Crystal record: Pd8Zn2As (Immm)

The starting structure is a calculated one from the Alexandria database (agm005848316).

Structure relaxed by r2SCAN in our DFT code. Also run on that structure: the hybrid HSE06 (our DFT code). Relaxed separately: PBEsol (our DFT code) and the machine-learned potential PET-OMat-S.

Computing times, on virtual CPUs of a shared AMD EPYC server
Method | k-points | One run
r2SCAN (our DFT code) | 8×8×8 | 2.5 min on 1 CPU
r2SCAN (VASP) | 8×8×8 | not given
PBEsol (our DFT code) | 8×8×8 | 1.8 min on 1 CPU
r2SCAN+SOC (our DFT code) | 8×8×8 | 87 s on 6 CPUs
HSE06 (our DFT code) | 8×8×8 | 2.2 min on 16 CPUs
PET-OMat-S | n/a | under 1 s on 1 CPU
One run is the wall time to compute the 11-atom cell from scratch, at fixed geometry with those k-points, plus any analysis of its bands, orbitals and charges, which differs between methods.

HSE06 tends to make a metal's bands too wide and its moments too large, so a GGA is often nearer to measurement. The density of states is a broadened average over interpolated bands, and can be 20% or more from the value at the Fermi level itself.

Orthorhombic, Immm (No. 71), with a = 4.406 Å, b = 5.683 Å, c = 13.268 Å
Zn 4j (0, 1/2, 0.1844)
As 2b (1/2, 0, 0)
Pd 4g (0, 0.258, 0), 4i (0, 0, 0.1821), 8l (0, 0.239, 0.3575)

At 0 K, PBEsol finds it unstable against strain.

Property | Method and value
Formation energy (eV/atom) | r2SCAN gives −0.364, PBEsol gives −0.341, PET-OMat-S gives −0.352
Volume per atom (Å³) | r2SCAN gives 15.10, PBEsol gives 14.77, PET-OMat-S gives 15.55
Density of states within 0.4 eV of E_F (states/eV per atom) | r2SCAN gives 0.42, HSE06 gives 0.27, PBEsol gives 0.48
Highest phonon at Γ (cm⁻¹) | PBEsol gives 297, PET-OMat-S gives 277

It has no band gap in r2SCAN, and the states at the Fermi level are mainly Pd d. It has none in HSE06 either.